Computed properties of Sr2CdOsO6 (Fm-3m)

The starting structure is that of Ba2NaOsO6 (Fm-3m), with Ba replaced by Sr and Na replaced by Cd.

Structure relaxed by PBEsol in the program VASP. Relaxed separately: the machine-learned potential MACE-MPA-0.

Computing times, on virtual CPUs of a shared server
Method | k-points | One run
PBEsol (VASP) | 7×7×7 | 3.1 min on 1 CPU
SCAN (VASP) | 7×7×7 | 5 min on 2 CPUs
MACE-MPA-0 | n/a | under 1 s on 1 CPU
One run is the wall time to compute the 10-atom cell from scratch, at fixed geometry with those k-points, plus any analysis of its bands, orbitals and charges, which differs between methods.

A machine-learned potential finds that this structure, once disturbed, distorts and gains at least 70 meV per atom. The density of states is a broadened average over interpolated bands, and can be 20% or more from the value at the Fermi level itself. PBEsol often misses the gap of magnetic compounds like this one. Bulk Sr2CdOsO6 was computed with parallel spins. At its relaxed geometry under PBEsol, one antiparallel start ends about 25 meV per magnetic atom higher, and no other order was tried.

The crystal is cubic, Fm-3m (No. 225), with a = 8.194 Å. Its sites are O 24e (0, 0, 0.233); Sr 8c (1/4, 1/4, 1/4); Cd 4b (0, 0, 1/2); Os 4a (0, 0, 0).

At 0 K, MACE-MPA-0 finds it unstable, with imaginary vibration at the zone centre (down to 189i cm⁻¹).

Property | PBEsol | MACE-MPA-0
Formation energy (eV/atom) | −1.841 | −1.927
Spin moment per atom (μB) | 0.20 | n/a
Volume per atom (Å³) | 13.75 | 14.38
Bulk modulus (GPa) | n/a | 119
Density of states at E_F (states/eV per atom) | 0.40 | n/a

It has no band gap in PBEsol, and the states at the Fermi level are mainly Os d and O p.